Relaxed structures: Cd2Zn5S6Se

In Cd2Zn5S6Se, every Cd atom was replaced by Mg, Sn, Hg or Pb. Each began in the structure of Cd2Zn5S6Se, and the atoms and the lattice relaxed within its symmetry.

Mg2Zn5S6Se (R3m), held on the lattice of Cd2Zn5S6Se, relaxed in PBE (VASP):
{"group": "R3m", "cell": {"a": 3.958, "c": 68.838}, "sites": [["Mg", "3a", 0, 0, 0.4277], ["Mg", "3a", 0, 0, 0.5736], ["S", "3a", 0, 0, 0.0355], ["S", "3a", 0, 0, 0.177], ["S", "3a", 0, 0, 0.3229], ["S", "3a", 0, 0, 0.4642], ["S", "3a", 0, 0, 0.6101], ["S", "3a", 0, 0, 0.7481], ["Se", "3a", 0, 0, 0.8913], ["Zn", "3a", 0, 0, 0.0008], ["Zn", "3a", 0, 0, 0.1423], ["Zn", "3a", 0, 0, 0.2882], ["Zn", "3a", 0, 0, 0.7135], ["Zn", "3a", 0, 0, 0.8548]]}
